Relaxed structures from a DFT study of P on O's site in TiO2 (P42/mnm)

They can include metastable forms and reference structures, such as a clean host or a free molecule. Learned potentials proposed many of the starting structures, and made any amorphous part.

A periodic cell (O51PTi26, charge +3), relaxed in r2SCAN:
78
Lattice="9.1927 0 -2.9531 0 4.5963 -8.8593 4.5963 9.1927 0" pbc="T T T"
O 8.359 5.515 -10.371
O 10.027 8.169 -10.36
O 10.051 12.819 -10.365
Ti 6.934 6.81 -10.312
O 8.293 10.108 -10.279
Ti 11.422 11.306 -10.297
O 6.014 5.93 -8.859
O 3.139 7.752 -8.878
O 7.757 7.778 -8.853
O 12.353 12.331 -8.897
Ti 4.766 4.45 -8.808
Ti 9.212 4.488 -8.843
O 10.605 5.923 -8.787
Ti 9.199 9.04 -8.848
Ti 4.794 9.247 -8.831
O 10.57 10.508 -8.845
O 6.01 10.615 -8.85
O 7.826 12.381 -8.828
O 0.924 3.719 -7.415
O 3.706 5.476 -7.396
O 8.264 5.498 -7.433
Ti 6.842 6.875 -7.363
O 5.48 8.263 -7.36
O 3.679 10.035 -7.399
O 8.291 10.067 -7.389
O 12.858 10.061 -7.375
Ti 11.508 11.411 -7.378
O 5.501 3.645 -7.326
O 10.056 8.213 -7.342
Ti 6.945 11.512 -7.328
Ti 2.263 6.873 -7.18
Ti 9.134 9.202 -5.958
O 3.181 3.213 -5.903
O 7.724 3.169 -5.918
Ti 4.512 4.622 -5.921
Ti 8.942 4.616 -5.931
O 5.994 5.982 -5.906
O 3.184 7.768 -5.859
O 7.756 7.801 -5.904
Ti 4.595 9.222 -5.884
O 10.593 10.52 -5.887
O 5.976 10.584 -5.924
O 10.684 5.752 -5.792
O 5.528 3.67 -4.472
Ti 6.824 6.963 -4.452
O 8.322 0.912 -4.367
Ti 6.847 2.213 -4.424
Ti 2.259 2.265 -4.37
O 0.816 3.658 -4.402
O 9.77 3.652 -4.416
O 3.781 5.541 -4.402
O 8.22 5.557 -4.417
Ti 11.391 6.975 -4.421
O 10.029 8.246 -4.392
O 5.427 8.255 -4.425
O 8.293 10.102 -4.422
Ti 2.376 6.812 -4.338
O 3.24 3.35 -3.088
O 5.969 10.502 -3.088
Ti 4.871 4.572 -3.001
O 10.634 5.8 -3.016
Ti 9.164 9.191 -2.981
O 5.973 1.348 -2.932
O 7.678 3.215 -2.932
Ti 8.98 4.613 -2.928
O 6.036 6.019 -2.905
O 12.336 7.724 -2.925
O 3.138 7.765 -2.9
O 7.754 7.853 -2.943
Ti 13.621 9.006 -2.938
Ti 4.668 9.261 -2.907
Ti 2.353 4.05 -1.637
O 3.713 5.432 -1.45
O 5.5 3.655 -1.447
Ti 6.976 6.968 -1.449
O 5.518 8.331 -1.418
O 3.669 0.919 -1.348
P 2.47 1.8 -0.831
